Relaxed structures: AlB2

In AlB2, a fraction x of the Al atoms was replaced by Ga. Every composition used one cell of 9 atoms with 3 of these sites, and the atoms and the lattice relaxed.

Al2GaB6 (R-3m), relaxed in PBEsol (our DFT code):
{"group": "R-3m", "cell": {"a": 5.226, "c": 9.995}, "sites": [["Al", "6c", 0, 0, 0.3322], ["B", "18g", 0, 0.3324, 0.5], ["Ga", "3a", 0, 0, 0]]}

Al2GaB6 (R-3m), relaxed in LDA (GPAW):
{"group": "R-3m", "cell": {"a": 5.194, "c": 9.91}, "sites": [["Al", "6c", 0, 0, 0.3321], ["B", "18g", 0, 0.3322, 0.5], ["Ga", "3a", 0, 0, 0]]}

Al2GaB6 (R-3m), relaxed in r2SCAN+D4 (our DFT code):
{"group": "R-3m", "cell": {"a": 5.209, "c": 9.964}, "sites": [["Al", "6c", 0, 0, 0.3323], ["B", "18g", 0, 0.3323, 0.5], ["Ga", "3a", 0, 0, 0]]}

Al2GaB6 (R-3m), relaxed in r2SCAN-L (VASP):
{"group": "R-3m", "cell": {"a": 5.226, "c": 10.015}, "sites": [["Al", "6c", 0, 0, 0.3319], ["B", "18g", 0, 0.3322, 0.5], ["Ga", "3a", 0, 0, 0]]}

Al2GaB6 (R-3m), relaxed in HSE06 (our DFT code):
{"group": "R-3m", "cell": {"a": 5.223, "c": 10.014}, "sites": [["Al", "6c", 0, 0, 0.3322], ["B", "18g", 0, 0.3323, 0.5], ["Ga", "3a", 0, 0, 0]]}

AlGa2B6 (R-3m), relaxed in PBEsol (our DFT code):
{"group": "R-3m", "cell": {"a": 5.257, "c": 10.164}, "sites": [["Al", "3a", 0, 0, 0], ["B", "18g", 0, 0.3345, 0.5], ["Ga", "6c", 0, 0, 0.335]]}

AlGa2B6 (R-3m), relaxed in r2SCAN-L (VASP):
{"group": "R-3m", "cell": {"a": 5.265, "c": 10.234}, "sites": [["Al", "3a", 0, 0, 0], ["B", "18g", 0, 0.3346, 0.5], ["Ga", "6c", 0, 0, 0.3352]]}

AlGa2B6 (R-3m), relaxed in HSE06 (our DFT code):
{"group": "R-3m", "cell": {"a": 5.254, "c": 10.21}, "sites": [["Al", "3a", 0, 0, 0], ["B", "18g", 0, 0.3345, 0.5], ["Ga", "6c", 0, 0, 0.3349]]}

GaB2 (P6/mmm), relaxed in r2SCAN+D4 (our DFT code):
{"group": "P6/mmm", "cell": {"a": 3.045, "c": 3.439}, "sites": [["B", "2d", "1/3", "2/3", 0.5], ["Ga", "1a", 0, 0, 0]]}

GaB2 (P6/mmm), relaxed in r2SCAN-L (VASP):
{"group": "P6/mmm", "cell": {"a": 3.057, "c": 3.505}, "sites": [["B", "2d", "1/3", "2/3", 0.5], ["Ga", "1a", 0, 0, 0]]}

GaB2 (P6/mmm), relaxed in HSE06 (our DFT code):
{"group": "P6/mmm", "cell": {"a": 3.049, "c": 3.479}, "sites": [["B", "2d", "1/3", "2/3", 0.5], ["Ga", "1a", 0, 0, 0]]}
